Computed properties of Ti2TaVC4 (P2/m)

The starting structure is a calculated one from the Alexandria database (agm004775048).

Method
PBEsol: plane-wave DFT (our DFT code), gave the structure
PET-OMat-S: machine-learned potential, relaxed for itself

Computing times, on virtual CPUs of a shared AMD EPYC server
Method | k-points | One run
PBEsol (our DFT code) | 8×12×8 | 57 s on 1 CPU
r2SCAN (our DFT code) | 8×12×8 | 94 s on 1 CPU
MS0 (VASP) | 8×12×8 | not given
HSE06 (our DFT code) | 7×10×7 | 79 s on 4 CPUs
N12-SX (VASP) | 6×10×6 | not given
RPA@r2SCAN (VASP) | n/a | not given
PET-OMat-S | n/a | under 1 s on 1 CPU
One run is the wall time to compute the 8-atom cell from scratch, at fixed geometry with those k-points, plus any analysis of its bands, orbitals and charges, which differs between methods. N12-SX (VASP) takes its exact exchange from every second k-point along each axis. The RPA's time for a cell covers about twenty starts of its program, on the primitive cell and several k-meshes, which count as one run.

The formation energy's elemental references include diamond-cubic C. The resistivity is only the part that phonons cause in a perfect, ordered crystal, by the Boltzmann equation with harmonic phonons and no thermal expansion. In tests, half of 74 compounds measured 1.1 to 2 times r2SCAN's value, or 1.2 to 2.1 times PBEsol's, in part from their defects. A quarter measured more, carbides often several times as much, and a few about a third less than was computed. Spin-orbit coupling is left out, and can matter with Ta: in tests with Ta, W, Re, Ir and Pt, leaving it out put the resistivity 4 to 36% low. The mean over directions is the inverse of the mean conductivity, and is near a polycrystal's value.

Structure
The crystal is monoclinic, P2/m (No. 10), with a = 5.245 Å, b = 3.040 Å, c = 5.264 Å, β = 109.4°. Its sites are C 2m (0.743, 0, 0.249), 2n (0.258, 1/2, 0.254); Ti 1a (0, 0, 0), 1e (1/2, 1/2, 0); V 1g (1/2, 0, 1/2); Ta 1f (0, 1/2, 1/2).

Properties
Formation energy (eV/atom): PBEsol gives −0.786, PET-OMat-S gives −0.741
Volume per atom (Å³): PBEsol gives 9.89, PET-OMat-S gives 10.19
Resistivity from phonons at 300 K (mean over directions), in μΩ cm: PBEsol gives 25.3
Bulk modulus (GPa): PBEsol gives 298, PET-OMat-S gives 270

It has no band gap in PBEsol, and the states at the Fermi level are mainly V d and Ti d. It has none in HSE06 or N12-SX either.

Stability
At 0 K, PBEsol finds no imaginary vibration in a supercell of 128 atoms. The RPA's numerical error is about 5 meV per atom in a crystal with a clear gap and 15 in one without, or at times three times that, so it doesn't resolve smaller differences. In RPA@r2SCAN (VASP), at the PBEsol geometry and so with some strain energy, this crystal's formation energy from the elements is −0.780 eV/atom.